Relaxed structures: VRuCo2

In VRuCo2, every Co atom was replaced by Mn, Fe, Cu or Pd. Each began in the structure of VRuCo2, and the atoms and the lattice relaxed within its symmetry.

VRuCo2 (P4/mmm), relaxed in AM05 (Quantum ESPRESSO):
{"group": "P4/mmm", "cell": {"a": 3.548, "c": 3.6}, "sites": [["Co", "2e", 0, 0.5, 0.5], ["Ru", "1c", 0.5, 0.5, 0], ["V", "1a", 0, 0, 0]]}

VRuCo2 (P4/mmm), relaxed in TM (VASP):
{"group": "P4/mmm", "cell": {"a": 3.569, "c": 3.627}, "sites": [["Co", "2e", 0, 0.5, 0.5], ["Ru", "1c", 0.5, 0.5, 0], ["V", "1a", 0, 0, 0]]}

VRuMn2 (P4/mmm), spin-polarized, not the ground state, unstable to distortion according to a learned potential, relaxed in TM (VASP) (doubtful):
{"group": "P4/mmm", "cell": {"a": 3.564, "c": 3.936}, "sites": [["Mn", "2e", 0, 0.5, 0.5], ["Ru", "1c", 0.5, 0.5, 0], ["V", "1a", 0, 0, 0]]}

VRuCu2 (P4/mmm), spin-polarized, relaxed in TM (VASP) (doubtful):
{"group": "P4/mmm", "cell": {"a": 3.505, "c": 4.025}, "sites": [["Cu", "2e", 0, 0.5, 0.5], ["Ru", "1c", 0.5, 0.5, 0], ["V", "1a", 0, 0, 0]]}

VRuPd2 (P4/mmm), unstable to distortion according to a learned potential, relaxed in AM05 (Quantum ESPRESSO):
{"group": "P4/mmm", "cell": {"a": 3.728, "c": 3.934}, "sites": [["Pd", "2e", 0, 0.5, 0.5], ["Ru", "1c", 0.5, 0.5, 0], ["V", "1a", 0, 0, 0]]}

VRuPd2 (P4/mmm), unstable to distortion according to a learned potential, relaxed in r2SCAN (VASP):
{"group": "P4/mmm", "cell": {"a": 3.752, "c": 3.973}, "sites": [["Pd", "2e", 0, 0.5, 0.5], ["Ru", "1c", 0.5, 0.5, 0], ["V", "1a", 0, 0, 0]]}

VRuPd2 (P4/mmm), unstable to distortion according to a learned potential, relaxed in TM (VASP):
{"group": "P4/mmm", "cell": {"a": 3.746, "c": 3.954}, "sites": [["Pd", "2e", 0, 0.5, 0.5], ["Ru", "1c", 0.5, 0.5, 0], ["V", "1a", 0, 0, 0]]}

VRuPd2 (P4/mmm), held on the lattice of VRuCo2, relaxed in PBEsol (VASP):
{"group": "P4/mmm", "cell": {"a": 3.554, "c": 3.604}, "sites": [["Pd", "2e", 0, 0.5, 0.5], ["Ru", "1c", 0.5, 0.5, 0], ["V", "1a", 0, 0, 0]]}

VRuPd2 (P4/mmm), held on the lattice of VRuCo2, relaxed in TM (VASP):
{"group": "P4/mmm", "cell": {"a": 3.569, "c": 3.627}, "sites": [["Pd", "2e", 0, 0.5, 0.5], ["Ru", "1c", 0.5, 0.5, 0], ["V", "1a", 0, 0, 0]]}
